Monoclinic PdGeTe4 from first principles

This crystal was derived from PdGeSe4 (P2/m) by replacing Se by Te.

Structure relaxed by r2SCAN+D3(BJ) in the program VASP. Also run on that structure: the hybrid HSE06+D3(BJ) (VASP). Relaxed separately: rev-vdW-DF2 (VASP).

Computing times, on virtual CPUs of a shared AMD EPYC server
Method | k-points | One run
r2SCAN+D3(BJ) (VASP) | 6×10×6 | not given
r2SCAN+D3(BJ) (GPAW) | 6×10×6 | 6.7 min on 8 CPUs
rev-vdW-DF2 (VASP) | 6×10×6 | not given
MS1 (VASP) | 6×10×6 | not given
HSE06+D3(BJ) (VASP) | 6×10×6 | not given
One run is the wall time to compute the 6-atom cell from scratch, at fixed geometry with those k-points, plus any analysis of its bands, orbitals and charges, which differs between methods. HSE06+D3(BJ) (VASP) takes its exact exchange from every second k-point along each axis.

HSE06+D3(BJ) tends to make a metal's bands too wide and its moments too large, so a GGA is often nearer to measurement. The density of states is a broadened average over interpolated bands, and can be 20% or more from the value at the Fermi level itself.

data_PdGeTe4
_symmetry_space_group_name_H-M 'P2/m'
_symmetry_Int_Tables_number 10
_cell_length_a 6.433
_cell_length_b 4.023
_cell_length_c 6.74
_cell_angle_alpha 90
_cell_angle_beta 114.59
_cell_angle_gamma 90
loop_
_atom_site_label
_atom_site_fract_x
_atom_site_fract_y
_atom_site_fract_z
Ge1 0 0.5 0.5
Te1 0.7322 0 0.2181
Te2 0.2593 0.5 0.2561
Pd1 0 0 0

Property | r2SCAN+D3(BJ) | HSE06+D3(BJ) | rev-vdW-DF2
Formation energy (eV/atom) | −0.126 | n/a | −0.122
Volume per atom (Å³) | 26.44 | n/a | 26.70
Density of states at E_F (states/eV per atom) | 0.49 | 0.38 | 0.55

It has no band gap in r2SCAN+D3(BJ), and the states at the Fermi level are mainly Te p and Pd d. It has none in HSE06+D3(BJ) either.